Relaxed structures: TiRu3Al6

Biaxial strain was applied to TiRu3Al6 in the (010) plane. Positive strain is tensile. Indices refer to the conventional cell of the ordered crystal (Amm2). On the tetragonal axes of the simpler crystal in which Ti and Ru aren't told apart, (010) is of the type {110}. The atoms and the rest of the lattice relaxed, so that the only stress is the imposed one.

TiRu3Al6 (Amm2), unstable to distortion according to a learned potential, relaxed in PBEsol:
{"group": "Amm2", "cell": {"a": 4.351, "b": 4.346, "c": 14.81}, "sites": [["Al", "2a", 0, 0, 0.0067], ["Al", "2a", 0, 0, 0.1903], ["Al", "2a", 0, 0, 0.7995], ["Al", "2b", 0.5, 0, 0.2998], ["Al", "2b", 0.5, 0, 0.5076], ["Al", "2b", 0.5, 0, 0.6923], ["Ru", "2a", 0, 0, 0.3933], ["Ru", "2a", 0, 0, 0.6066], ["Ru", "2b", 0.5, 0, 0.1021], ["Ti", "2b", 0.5, 0, 0.9019]]}

TiRu3Al6 (Amm2), -1% biaxial strain in the (010) plane, relaxed in r2SCAN:
{"group": "Amm2", "cell": {"a": 4.31, "b": 4.38, "c": 14.718}, "sites": [["Al", "2a", 0, 0, 0.2016], ["Al", "2a", 0, 0, 0.8086], ["Al", "2a", 0, 0, 0.9925], ["Al", "2b", 0.5, 0, 0.3073], ["Al", "2b", 0.5, 0, 0.4924], ["Al", "2b", 0.5, 0, 0.7011], ["Ru", "2a", 0, 0, 0.3933], ["Ru", "2a", 0, 0, 0.6078], ["Ru", "2b", 0.5, 0, 0.8973], ["Ti", "2b", 0.5, 0, 0.0983]]}

TiRu3Al6 (Amm2), -1% biaxial strain in the (010) plane, relaxed in PBEsol:
{"group": "Amm2", "cell": {"a": 4.307, "b": 4.376, "c": 14.662}, "sites": [["Al", "2a", 0, 0, 0.2009], ["Al", "2a", 0, 0, 0.8089], ["Al", "2a", 0, 0, 0.9932], ["Al", "2b", 0.5, 0, 0.3072], ["Al", "2b", 0.5, 0, 0.4931], ["Al", "2b", 0.5, 0, 0.7002], ["Ru", "2a", 0, 0, 0.3935], ["Ru", "2a", 0, 0, 0.6069], ["Ru", "2b", 0.5, 0, 0.8979], ["Ti", "2b", 0.5, 0, 0.0981]]}

TiRu3Al6 (Amm2), +1% biaxial strain in the (010) plane, relaxed in r2SCAN:
{"group": "Amm2", "cell": {"a": 4.397, "b": 4.324, "c": 15.016}, "sites": [["Al", "2a", 0, 0, 0.0075], ["Al", "2a", 0, 0, 0.1899], ["Al", "2a", 0, 0, 0.7992], ["Al", "2b", 0.5, 0, 0.2988], ["Al", "2b", 0.5, 0, 0.509], ["Al", "2b", 0.5, 0, 0.6918], ["Ru", "2a", 0, 0, 0.3925], ["Ru", "2a", 0, 0, 0.6068], ["Ru", "2b", 0.5, 0, 0.1027], ["Ti", "2b", 0.5, 0, 0.9018]]}

TiRu3Al6 (Amm2), +1% biaxial strain in the (010) plane, relaxed in PBEsol:
{"group": "Amm2", "cell": {"a": 4.394, "b": 4.317, "c": 14.958}, "sites": [["Al", "2a", 0, 0, 0.0067], ["Al", "2a", 0, 0, 0.1894], ["Al", "2a", 0, 0, 0.7999], ["Al", "2b", 0.5, 0, 0.2998], ["Al", "2b", 0.5, 0, 0.5082], ["Al", "2b", 0.5, 0, 0.6918], ["Ru", "2a", 0, 0, 0.3935], ["Ru", "2a", 0, 0, 0.6066], ["Ru", "2b", 0.5, 0, 0.102], ["Ti", "2b", 0.5, 0, 0.902]]}

TiRu3Al6 (Amm2), +2% biaxial strain in the (010) plane, relaxed in r2SCAN:
{"group": "Amm2", "cell": {"a": 4.441, "b": 4.296, "c": 15.164}, "sites": [["Al", "2a", 0, 0, 0.0075], ["Al", "2a", 0, 0, 0.1891], ["Al", "2a", 0, 0, 0.7996], ["Al", "2b", 0.5, 0, 0.2988], ["Al", "2b", 0.5, 0, 0.5096], ["Al", "2b", 0.5, 0, 0.6913], ["Ru", "2a", 0, 0, 0.3928], ["Ru", "2a", 0, 0, 0.6068], ["Ru", "2b", 0.5, 0, 0.1027], ["Ti", "2b", 0.5, 0, 0.9019]]}

TiRu3Al6 (Amm2), +2% biaxial strain in the (010) plane, relaxed in PBEsol:
{"group": "Amm2", "cell": {"a": 4.438, "b": 4.288, "c": 15.106}, "sites": [["Al", "2a", 0, 0, 0.0067], ["Al", "2a", 0, 0, 0.1886], ["Al", "2a", 0, 0, 0.8004], ["Al", "2b", 0.5, 0, 0.2998], ["Al", "2b", 0.5, 0, 0.5088], ["Al", "2b", 0.5, 0, 0.6913], ["Ru", "2a", 0, 0, 0.3939], ["Ru", "2a", 0, 0, 0.6065], ["Ru", "2b", 0.5, 0, 0.102], ["Ti", "2b", 0.5, 0, 0.9021]]}

TiRu3Al6 (Amm2), +2% biaxial strain in the (010) plane, other dimensions held, relaxed in r2SCAN:
{"group": "Amm2", "cell": {"a": 4.441, "b": 4.351, "c": 15.164}, "sites": [["Al", "2a", 0, 0, 0.0077], ["Al", "2a", 0, 0, 0.1891], ["Al", "2a", 0, 0, 0.7995], ["Al", "2b", 0.5, 0, 0.299], ["Al", "2b", 0.5, 0, 0.5094], ["Al", "2b", 0.5, 0, 0.6913], ["Ru", "2a", 0, 0, 0.3923], ["Ru", "2a", 0, 0, 0.607], ["Ru", "2b", 0.5, 0, 0.1026], ["Ti", "2b", 0.5, 0, 0.902]]}

TiRu3Al6 (Amm2), +2% biaxial strain in the (010) plane, other dimensions held, relaxed in PBEsol:
{"group": "Amm2", "cell": {"a": 4.438, "b": 4.346, "c": 15.106}, "sites": [["Al", "2a", 0, 0, 0.0069], ["Al", "2a", 0, 0, 0.1886], ["Al", "2a", 0, 0, 0.8002], ["Al", "2b", 0.5, 0, 0.3001], ["Al", "2b", 0.5, 0, 0.5086], ["Al", "2b", 0.5, 0, 0.6912], ["Ru", "2a", 0, 0, 0.3935], ["Ru", "2a", 0, 0, 0.6067], ["Ru", "2b", 0.5, 0, 0.1018], ["Ti", "2b", 0.5, 0, 0.9022]]}
